Relaxed structures: NiSi2

In NiSi2, every Ni atom was replaced by Ti, Co or Ru. Each began in the structure of NiSi2, and the atoms and the lattice relaxed within its symmetry.

NiSi2 (Fm-3m), relaxed in RPBE (GPAW):
{"group": "Fm-3m", "cell": {"a": 5.485}, "sites": [["Ni", "4a", 0, 0, 0], ["Si", "8c", 0.25, 0.25, 0.25]]}

CoSi2 (Fm-3m), relaxed in PBE (SIESTA):
{"group": "Fm-3m", "cell": {"a": 5.38}, "sites": [["Co", "4a", 0, 0, 0], ["Si", "8c", 0.25, 0.25, 0.25]]}

RuSi2 (Fm-3m), unstable to distortion according to a learned potential, relaxed in PBEsol (VASP):
{"group": "Fm-3m", "cell": {"a": 5.629}, "sites": [["Ru", "4a", 0, 0, 0], ["Si", "8c", 0.25, 0.25, 0.25]]}

RuSi2 (Fm-3m), unstable to distortion according to a learned potential, relaxed in RPBE (GPAW):
{"group": "Fm-3m", "cell": {"a": 5.715}, "sites": [["Ru", "4a", 0, 0, 0], ["Si", "8c", 0.25, 0.25, 0.25]]}

RuSi2 (Fm-3m), unstable to distortion according to a learned potential, relaxed in PBE (SIESTA):
{"group": "Fm-3m", "cell": {"a": 5.699}, "sites": [["Ru", "4a", 0, 0, 0], ["Si", "8c", 0.25, 0.25, 0.25]]}

RuSi2 (Fm-3m), held on the lattice of NiSi2, relaxed in PBEsol (VASP):
{"group": "Fm-3m", "cell": {"a": 5.39}, "sites": [["Ru", "4a", 0, 0, 0], ["Si", "8c", 0.25, 0.25, 0.25]]}

RuSi2 (Fm-3m), held on the lattice of NiSi2, relaxed in PBE (SIESTA):
{"group": "Fm-3m", "cell": {"a": 5.465}, "sites": [["Ru", "4a", 0, 0, 0], ["Si", "8c", 0.25, 0.25, 0.25]]}
